Relaxed structures: MgLaCoAl2

In MgLaCoAl2, one Co atom in 8 was replaced by Ni, Cu or Pt. All runs used one cell of 40 atoms, in which the atoms and the lattice relaxed.

MgLaCoAl2 (P4/mmm), relaxed in PBEsol:
{"group": "P4/mmm", "cell": {"a": 4.552, "c": 4.728}, "sites": [["Al", "2e", 0, 0.5, 0.5], ["Co", "1d", 0.5, 0.5, 0.5], ["La", "1a", 0, 0, 0], ["Mg", "1c", 0.5, 0.5, 0]]}

MgLaCoAl2 (P4/mmm), relaxed in r2SCAN+rVV10:
{"group": "P4/mmm", "cell": {"a": 4.562, "c": 4.745}, "sites": [["Al", "2e", 0, 0.5, 0.5], ["Co", "1d", 0.5, 0.5, 0.5], ["La", "1a", 0, 0, 0], ["Mg", "1c", 0.5, 0.5, 0]]}

MgLaCoAl2 (P4/mmm), relaxed in HSE06:
{"group": "P4/mmm", "cell": {"a": 4.554, "c": 4.731}, "sites": [["Al", "2e", 0, 0.5, 0.5], ["Co", "1d", 0.5, 0.5, 0.5], ["La", "1a", 0, 0, 0], ["Mg", "1c", 0.5, 0.5, 0]]}

Ni substituting for Co in MgLaCoAl2 (P4/mmm), 1 in 8, relaxed in r2SCAN:
{"group": "I4/mmm", "cell": {"a": 12.951, "c": 9.523}, "sites": [["Al", "8h", 0.1245, 0.1245, 0.5], ["Al", "8h", 0.1263, 0.1263, 0], ["Al", "16l", 0.1243, 0.3741, 0], ["Co", "2b", 0, 0, 0.5], ["Co", "4c", 0, 0.5, 0], ["Co", "8h", 0.2488, 0.2488, 0.5], ["La", "16n", 0, 0.2505, 0.251], ["Mg", "4d", 0, 0.5, 0.25], ["Mg", "4e", 0, 0, 0.2508], ["Mg", "8f", 0.25, 0.25, 0.25], ["Ni", "2a", 0, 0, 0]]}

Ni substituting for Co in MgLaCoAl2 (P4/mmm), 1 in 8, relaxed in PBEsol:
{"group": "I4/mmm", "cell": {"a": 12.891, "c": 9.461}, "sites": [["Al", "8h", 0.1246, 0.1246, 0.5], ["Al", "8h", 0.1262, 0.1262, 0], ["Al", "16l", 0.1245, 0.3743, 0], ["Co", "2b", 0, 0, 0.5], ["Co", "4c", 0, 0.5, 0], ["Co", "8h", 0.249, 0.249, 0.5], ["La", "16n", 0, 0.2505, 0.251], ["Mg", "4d", 0, 0.5, 0.25], ["Mg", "4e", 0, 0, 0.2507], ["Mg", "8f", 0.25, 0.25, 0.25], ["Ni", "2a", 0, 0, 0]]}

Ni substituting for Co in MgLaCoAl2 (P4/mmm), 1 in 8, relaxed in r2SCAN+rVV10:
{"group": "I4/mmm", "cell": {"a": 12.919, "c": 9.494}, "sites": [["Al", "8h", 0.1245, 0.1245, 0.5], ["Al", "8h", 0.1263, 0.1263, 0], ["Al", "16l", 0.1243, 0.3741, 0], ["Co", "2b", 0, 0, 0.5], ["Co", "4c", 0, 0.5, 0], ["Co", "8h", 0.2488, 0.2488, 0.5], ["La", "16n", 0, 0.2505, 0.251], ["Mg", "4d", 0, 0.5, 0.25], ["Mg", "4e", 0, 0, 0.2507], ["Mg", "8f", 0.25, 0.25, 0.25], ["Ni", "2a", 0, 0, 0]]}

Ni substituting for Co in MgLaCoAl2 (P4/mmm), 1 in 8, relaxed in HSE06:
{"group": "I4/mmm", "cell": {"a": 12.902, "c": 9.472}, "sites": [["Al", "8h", 0.1243, 0.1243, 0.5], ["Al", "8h", 0.1268, 0.1268, 0], ["Al", "16l", 0.1246, 0.3744, 0], ["Co", "2b", 0, 0, 0.5], ["Co", "4c", 0, 0.5, 0], ["Co", "8h", 0.2484, 0.2484, 0.5], ["La", "16n", 0, 0.2504, 0.2507], ["Mg", "4d", 0, 0.5, 0.25], ["Mg", "4e", 0, 0, 0.2512], ["Mg", "8f", 0.25, 0.25, 0.25], ["Ni", "2a", 0, 0, 0]]}

Cu substituting for Co in MgLaCoAl2 (P4/mmm), 1 in 8, relaxed in r2SCAN:
{"group": "I4/mmm", "cell": {"a": 12.983, "c": 9.537}, "sites": [["Al", "8h", 0.1237, 0.1237, 0.5], ["Al", "8h", 0.1288, 0.1288, 0], ["Al", "16l", 0.1251, 0.3749, 0], ["Co", "2b", 0, 0, 0.5], ["Co", "4c", 0, 0.5, 0], ["Co", "8h", 0.247, 0.247, 0.5], ["Cu", "2a", 0, 0, 0], ["La", "16n", 0, 0.2507, 0.2505], ["Mg", "4d", 0, 0.5, 0.25], ["Mg", "4e", 0, 0, 0.2533], ["Mg", "8f", 0.25, 0.25, 0.25]]}

Cu substituting for Co in MgLaCoAl2 (P4/mmm), 1 in 8, relaxed in PBEsol:
{"group": "I4/mmm", "cell": {"a": 12.921, "c": 9.474}, "sites": [["Al", "8h", 0.1238, 0.1238, 0], ["Al", "8h", 0.1285, 0.1285, 0.5], ["Al", "16l", 0.1251, 0.3749, 0.5], ["Co", "2a", 0, 0, 0], ["Co", "4c", 0, 0.5, 0], ["Co", "8h", 0.2473, 0.2473, 0], ["Cu", "2b", 0, 0, 0.5], ["La", "16n", 0, 0.2508, 0.2492], ["Mg", "4d", 0, 0.5, 0.25], ["Mg", "4e", 0, 0, 0.2471], ["Mg", "8f", 0.25, 0.25, 0.25]]}

Cu substituting for Co in MgLaCoAl2 (P4/mmm), 1 in 8, relaxed in r2SCAN+rVV10:
{"group": "I4/mmm", "cell": {"a": 12.951, "c": 9.508}, "sites": [["Al", "8h", 0.1237, 0.1237, 0], ["Al", "8h", 0.1287, 0.1287, 0.5], ["Al", "16l", 0.125, 0.3748, 0.5], ["Co", "2a", 0, 0, 0], ["Co", "4c", 0, 0.5, 0], ["Co", "8h", 0.2471, 0.2471, 0], ["Cu", "2b", 0, 0, 0.5], ["La", "16n", 0, 0.2507, 0.2494], ["Mg", "4d", 0, 0.5, 0.25], ["Mg", "4e", 0, 0, 0.2468], ["Mg", "8f", 0.25, 0.25, 0.25]]}

Cu substituting for Co in MgLaCoAl2 (P4/mmm), 1 in 8, relaxed in HSE06:
{"group": "I4/mmm", "cell": {"a": 12.941, "c": 9.49}, "sites": [["Al", "8h", 0.1234, 0.1234, 0.5], ["Al", "8h", 0.1298, 0.1298, 0], ["Al", "16l", 0.1247, 0.3744, 0.5], ["Co", "2b", 0, 0, 0.5], ["Co", "4c", 0, 0.5, 0], ["Co", "8h", 0.2464, 0.2464, 0.5], ["Cu", "2a", 0, 0, 0], ["La", "16n", 0, 0.2506, 0.25], ["Mg", "4d", 0, 0.5, 0.25], ["Mg", "4e", 0, 0, 0.2544], ["Mg", "8f", 0.25, 0.25, 0.25]]}

Pt substituting for Co in MgLaCoAl2 (P4/mmm), 1 in 8, relaxed in r2SCAN:
{"group": "I4/mmm", "cell": {"a": 13.009, "c": 9.564}, "sites": [["Al", "8h", 0.1233, 0.1233, 0], ["Al", "8h", 0.1318, 0.1318, 0.5], ["Al", "16l", 0.1235, 0.3736, 0.5], ["Co", "2a", 0, 0, 0], ["Co", "4c", 0, 0.5, 0], ["Co", "8h", 0.2461, 0.2461, 0], ["La", "16n", 0, 0.251, 0.2475], ["Mg", "4d", 0, 0.5, 0.25], ["Mg", "4e", 0, 0, 0.2418], ["Mg", "8f", 0.25, 0.25, 0.25], ["Pt", "2b", 0, 0, 0.5]]}

Pt substituting for Co in MgLaCoAl2 (P4/mmm), 1 in 8, relaxed in PBEsol:
{"group": "I4/mmm", "cell": {"a": 12.95, "c": 9.504}, "sites": [["Al", "8h", 0.1233, 0.1233, 0.5], ["Al", "8h", 0.1318, 0.1318, 0], ["Al", "16l", 0.1239, 0.374, 0], ["Co", "2b", 0, 0, 0.5], ["Co", "4c", 0, 0.5, 0], ["Co", "8h", 0.246, 0.246, 0.5], ["La", "16n", 0, 0.2508, 0.2522], ["Mg", "4d", 0, 0.5, 0.25], ["Mg", "4e", 0, 0, 0.2582], ["Mg", "8f", 0.25, 0.25, 0.25], ["Pt", "2a", 0, 0, 0]]}

Pt substituting for Co in MgLaCoAl2 (P4/mmm), 1 in 8, relaxed in r2SCAN+rVV10:
{"group": "I4/mmm", "cell": {"a": 12.977, "c": 9.535}, "sites": [["Al", "8h", 0.1233, 0.1233, 0.5], ["Al", "8h", 0.1318, 0.1318, 0], ["Al", "16l", 0.1236, 0.3737, 0], ["Co", "2b", 0, 0, 0.5], ["Co", "4c", 0, 0.5, 0], ["Co", "8h", 0.246, 0.246, 0.5], ["La", "16n", 0, 0.2509, 0.2524], ["Mg", "4d", 0, 0.5, 0.25], ["Mg", "4e", 0, 0, 0.2582], ["Mg", "8f", 0.25, 0.25, 0.25], ["Pt", "2a", 0, 0, 0]]}

Pt substituting for Co in MgLaCoAl2 (P4/mmm), 1 in 8, relaxed in HSE06:
{"group": "I4/mmm", "cell": {"a": 12.957, "c": 9.515}, "sites": [["Al", "8h", 0.1233, 0.1233, 0], ["Al", "8h", 0.1323, 0.1323, 0.5], ["Al", "16l", 0.1243, 0.3744, 0.5], ["Co", "2a", 0, 0, 0], ["Co", "4c", 0, 0.5, 0], ["Co", "8h", 0.2459, 0.2459, 0], ["La", "16n", 0, 0.2507, 0.2484], ["Mg", "4d", 0, 0.5, 0.25], ["Mg", "4e", 0, 0, 0.2409], ["Mg", "8f", 0.25, 0.25, 0.25], ["Pt", "2b", 0, 0, 0.5]]}
